LiCo2P2 (I4/mmm)

This crystal was derived from MgCo2P2 (I4/mmm) by replacing Mg by Li.

The geometry is from r2SCAN (our DFT code, 500 eV cutoff) under symmetry constraints. Values from the hybrid HSE06 (our DFT code) and PBEsol (our DFT code) follow a separate relaxation.

Computing times, on virtual CPUs of a shared AMD EPYC server
Method | k-points | One run
r2SCAN (our DFT code) | 10×10×10 | 31 s on 1 CPU
PBEsol (our DFT code) | 10×10×10 | 24 s on 1 CPU
r2SCAN+rVV10 (our DFT code) | 10×10×10 | 23 s on 1 CPU
HSE06 (our DFT code) | 8×8×8 | 43 s on 2 CPUs
RPA@r2SCAN (VASP) | n/a | not given
PBEsol+DMFT (w2dynamics) | 12×12×12 | not given
One run is the wall time to compute the 5-atom cell from scratch, at fixed geometry with those k-points, plus any analysis of its bands, orbitals and charges, which differs between methods. The RPA's time for a cell covers about twenty starts of its program, on the primitive cell and several k-meshes, which count as one run. DMFT's k-points and times are for primitive cells, which can have fewer atoms, and one run covers its bands and all the iterations of its loop.

The properties listed below are for a state with no moment on Co. The formation energy's elemental references include orthorhombic P. HSE06 tends to make a metal's bands too wide and its moments too large, so a GGA is often nearer to measurement. The density of states is a broadened average over interpolated bands, and can be 20% or more from the value at the Fermi level itself.

data_LiCo2P2
_symmetry_space_group_name_H-M 'I4/mmm'
_symmetry_Int_Tables_number 139
_cell_length_a 3.641
_cell_length_b 3.641
_cell_length_c 9.225
_cell_angle_alpha 90
_cell_angle_beta 90
_cell_angle_gamma 90
loop_
_atom_site_label
_atom_site_fract_x
_atom_site_fract_y
_atom_site_fract_z
Li1 0 0 0
P1 0 0 0.3796
Co1 0 0.5 0.25

Property | r2SCAN | HSE06 | PBEsol
Formation energy (eV/atom) | −0.630 | −0.499 | −0.735
Volume per atom (Å³) | 12.23 | 11.98 | 12.15
Bulk modulus (GPa) | n/a | 162 | 149
Density of states at E_F (states/eV per atom) | 0.50 | 0.18 | 0.55
Shear modulus (GPa) | n/a | 95 | 73
Debye temperature from elasticity (K) | n/a | 620 | 546

It has no band gap in r2SCAN, and the states at the Fermi level are mainly Co d and P p. It has none in HSE06 either. Dynamical mean-field theory (PBEsol+DMFT in w2dynamics; U = 7.3 eV and J = 0.88 eV on Co d; a static U of 2 eV on P p) describes the paramagnet at 600 K. Such results depend on U and J, and some true Mott insulators stay metals. The paramagnet is a Fermi liquid. It has a mass enhancement of 1.3 and no large unscreened d moment.

At 0 K, r2SCAN finds no imaginary vibration at the zone centre. The RPA's numerical error is about 5 meV per atom in a crystal with a clear gap and 15 in one without, or at times three times that, so it doesn't resolve smaller differences. Its formation energies count from magnetic elements whose own energies can be 0.1 to 0.2 eV per atom off. In RPA@r2SCAN (VASP), at the r2SCAN geometry, this crystal's formation energy from the elements is −0.543 eV/atom.